Relaxed structures: Na2BiInSe4

One point defect at a time was put into Na2BiInSe4: Bi-on-Na antisite (site 1 of 2); Na vacancy (site 2 of 2); Na-on-In antisite. The perfect cell has 32 atoms. Its lattice was held, and the atoms relaxed.

Na2BiInSe4 (P2/m), relaxed in PBEsol:
{"group": "P2/m", "cell": {"a": 7.059, "b": 4.071, "c": 7.386, "beta": 108.52}, "sites": [["Bi", "1f", 0, 0.5, 0.5], ["In", "1g", 0.5, 0, 0.5], ["Na", "1a", 0, 0, 0], ["Na", "1e", 0.5, 0.5, 0], ["Se", "2m", 0.2589, 0, 0.7344], ["Se", "2n", 0.2722, 0.5, 0.2747]]}

Na2BiInSe4 (P2/m), relaxed in r2SCAN+D3(BJ):
{"group": "P2/m", "cell": {"a": 7.074, "b": 4.071, "c": 7.314, "beta": 108.7}, "sites": [["Bi", "1f", 0, 0.5, 0.5], ["In", "1g", 0.5, 0, 0.5], ["Na", "1a", 0, 0, 0], ["Na", "1e", 0.5, 0.5, 0], ["Se", "2m", 0.2596, 0, 0.7377], ["Se", "2n", 0.2706, 0.5, 0.2715]]}

A neutral Bi-on-Na antisite (site 1 of 2) in Na2BiInSe4 (P2/m), 32-atom cell, relaxed in r2SCAN:
{"group": "C2/m", "cell": {"a": 14.241, "b": 16.391, "c": 8.475, "beta": 124.16}, "sites": [["Bi", "2a", 0, 0, 0], ["Bi", "8j", 0.2495, 0.3736, 0.4972], ["In", "2c", 0, 0, 0.5], ["In", "2d", 0, 0.5, 0.5], ["In", "4h", 0, 0.25, 0.5], ["Na", "2b", 0, 0.5, 0], ["Na", "4g", 0, 0.2514, 0], ["Na", "8j", 0.2479, 0.3736, 0.9997], ["Se", "4i", 0.2367, 0, 0.7337], ["Se", "4i", 0.2471, 0.5, 0.7486], ["Se", "8j", 0.0003, 0.1229, 0.7338], ["Se", "8j", 0.0031, 0.3796, 0.2765], ["Se", "8j", 0.2497, 0.2495, 0.7435]]}

A neutral Bi-on-Na antisite (site 1 of 2) in Na2BiInSe4 (P2/m), 32-atom cell, relaxed in PBEsol:
{"group": "C2/m", "cell": {"a": 14.119, "b": 16.282, "c": 8.442, "beta": 123.94}, "sites": [["Bi", "2a", 0, 0, 0], ["Bi", "8j", 0.2497, 0.126, 0.5017], ["In", "2c", 0, 0, 0.5], ["In", "2d", 0, 0.5, 0.5], ["In", "4h", 0, 0.2513, 0.5], ["Na", "2b", 0, 0.5, 0], ["Na", "4g", 0, 0.2517, 0], ["Na", "8j", 0.2477, 0.3736, 0.9996], ["Se", "4i", 0.2371, 0, 0.7336], ["Se", "4i", 0.2476, 0.5, 0.7484], ["Se", "8j", 0.0002, 0.1231, 0.7348], ["Se", "8j", 0.0033, 0.3796, 0.2766], ["Se", "8j", 0.2473, 0.2495, 0.7409]]}

A neutral Bi-on-Na antisite (site 1 of 2) in Na2BiInSe4 (P2/m), 32-atom cell, relaxed in r2SCAN+D3(BJ):
{"group": "C2/m", "cell": {"a": 14.148, "b": 16.286, "c": 8.388, "beta": 124.32}, "sites": [["Bi", "2a", 0, 0, 0], ["Bi", "8j", 0.2491, 0.3735, 0.4961], ["In", "2c", 0, 0, 0.5], ["In", "2d", 0, 0.5, 0.5], ["In", "4h", 0, 0.2504, 0.5], ["Na", "2b", 0, 0.5, 0], ["Na", "4g", 0, 0.2517, 0], ["Na", "8j", 0.2481, 0.3735, 0.9999], ["Se", "4i", 0.2382, 0, 0.7375], ["Se", "4i", 0.2463, 0.5, 0.7493], ["Se", "8j", 0.0009, 0.1235, 0.7352], ["Se", "8j", 0.0018, 0.3793, 0.273], ["Se", "8j", 0.2497, 0.2501, 0.2539]]}

A neutral Na vacancy (site 2 of 2) in Na2BiInSe4 (P2/m), 32-atom cell, spin-polarized, relaxed in r2SCAN:
{"group": "C2/m", "cell": {"a": 14.241, "b": 16.391, "c": 8.475, "beta": 124.16}, "sites": [["Bi", "2c", 0, 0, 0.5], ["Bi", "2d", 0, 0.5, 0.5], ["Bi", "4h", 0, 0.246, 0.5], ["In", "8j", 0.2488, 0.3757, 0.4985], ["Na", "2b", 0, 0.5, 0], ["Na", "4g", 0, 0.2481, 0], ["Na", "8j", 0.246, 0.1233, 0.0002], ["Se", "4i", 0.2472, 0.5, 0.7213], ["Se", "4i", 0.2483, 0, 0.7278], ["Se", "8j", 0.0108, 0.3759, 0.264], ["Se", "8j", 0.0136, 0.1256, 0.2685], ["Se", "8j", 0.248, 0.2495, 0.725]]}

A neutral Na vacancy (site 2 of 2) in Na2BiInSe4 (P2/m), 32-atom cell, spin-polarized, relaxed in PBEsol:
{"group": "C2/m", "cell": {"a": 14.119, "b": 16.282, "c": 8.442, "beta": 123.94}, "sites": [["Bi", "2c", 0, 0, 0.5], ["Bi", "2d", 0, 0.5, 0.5], ["Bi", "4h", 0, 0.2458, 0.5], ["In", "8j", 0.2484, 0.3756, 0.4983], ["Na", "2b", 0, 0.5, 0], ["Na", "4g", 0, 0.2482, 0], ["Na", "8j", 0.2459, 0.1233, 0.0001], ["Se", "4i", 0.248, 0.5, 0.7212], ["Se", "4i", 0.2484, 0, 0.7274], ["Se", "8j", 0.0104, 0.3754, 0.2643], ["Se", "8j", 0.014, 0.1249, 0.2683], ["Se", "8j", 0.2481, 0.2495, 0.7244]]}

A neutral Na vacancy (site 2 of 2) in Na2BiInSe4 (P2/m), 32-atom cell, spin-polarized, relaxed in r2SCAN+D3(BJ):
{"group": "C2/m", "cell": {"a": 14.148, "b": 16.286, "c": 8.388, "beta": 124.32}, "sites": [["Bi", "2c", 0, 0, 0.5], ["Bi", "2d", 0, 0.5, 0.5], ["Bi", "4h", 0, 0.2456, 0.5], ["In", "8j", 0.2491, 0.3757, 0.4995], ["Na", "2b", 0, 0.5, 0], ["Na", "4g", 0, 0.2485, 0], ["Na", "8j", 0.2466, 0.1235, 0.0004], ["Se", "4i", 0.2488, 0.5, 0.7253], ["Se", "4i", 0.2492, 0, 0.7301], ["Se", "8j", 0.0097, 0.3757, 0.2615], ["Se", "8j", 0.0123, 0.125, 0.2642], ["Se", "8j", 0.2489, 0.2493, 0.7277]]}

A neutral Na-on-In antisite in Na2BiInSe4 (P2/m), 32-atom cell, relaxed in r2SCAN:
{"group": "C2/m", "cell": {"a": 14.241, "b": 16.391, "c": 8.475, "beta": 124.16}, "sites": [["Bi", "8j", 0.2456, 0.1248, 0.4993], ["In", "2d", 0, 0.5, 0.5], ["In", "4h", 0, 0.2493, 0.5], ["Na", "2a", 0, 0, 0], ["Na", "2b", 0, 0.5, 0], ["Na", "2c", 0, 0, 0.5], ["Na", "4g", 0, 0.2538, 0], ["Na", "8j", 0.2462, 0.1227, 0.9954], ["Se", "4i", 0.2433, 0.5, 0.7363], ["Se", "4i", 0.2463, 0.5, 0.2589], ["Se", "8j", 0.0011, 0.3764, 0.2793], ["Se", "8j", 0.0065, 0.1351, 0.2674], ["Se", "8j", 0.238, 0.2487, 0.7364]]}

A neutral Na-on-In antisite in Na2BiInSe4 (P2/m), 32-atom cell, relaxed in PBEsol:
{"group": "C2/m", "cell": {"a": 14.119, "b": 16.282, "c": 8.442, "beta": 123.94}, "sites": [["Bi", "8j", 0.2467, 0.1252, 0.4995], ["In", "2d", 0, 0.5, 0.5], ["In", "4h", 0, 0.2491, 0.5], ["Na", "2a", 0, 0, 0], ["Na", "2b", 0, 0.5, 0], ["Na", "2c", 0, 0, 0.5], ["Na", "4g", 0, 0.2539, 0], ["Na", "8j", 0.2461, 0.1224, 0.995], ["Se", "4i", 0.2425, 0.5, 0.7351], ["Se", "4i", 0.2458, 0.5, 0.2591], ["Se", "8j", 0.0011, 0.3761, 0.2798], ["Se", "8j", 0.0061, 0.1353, 0.267], ["Se", "8j", 0.2381, 0.249, 0.7363]]}

A neutral Na-on-In antisite in Na2BiInSe4 (P2/m), 32-atom cell, relaxed in r2SCAN+D3(BJ):
{"group": "C2/m", "cell": {"a": 14.148, "b": 16.286, "c": 8.388, "beta": 124.32}, "sites": [["Bi", "8j", 0.2457, 0.1249, 0.4995], ["In", "2d", 0, 0.5, 0.5], ["In", "4h", 0, 0.2489, 0.5], ["Na", "2a", 0, 0, 0], ["Na", "2b", 0, 0.5, 0], ["Na", "2c", 0, 0, 0.5], ["Na", "4g", 0, 0.2542, 0], ["Na", "8j", 0.2461, 0.1225, 0.9952], ["Se", "4i", 0.2437, 0.5, 0.7383], ["Se", "4i", 0.2464, 0.5, 0.2566], ["Se", "8j", 0.0003, 0.3762, 0.2766], ["Se", "8j", 0.0053, 0.1344, 0.265], ["Se", "8j", 0.2393, 0.2489, 0.7395]]}
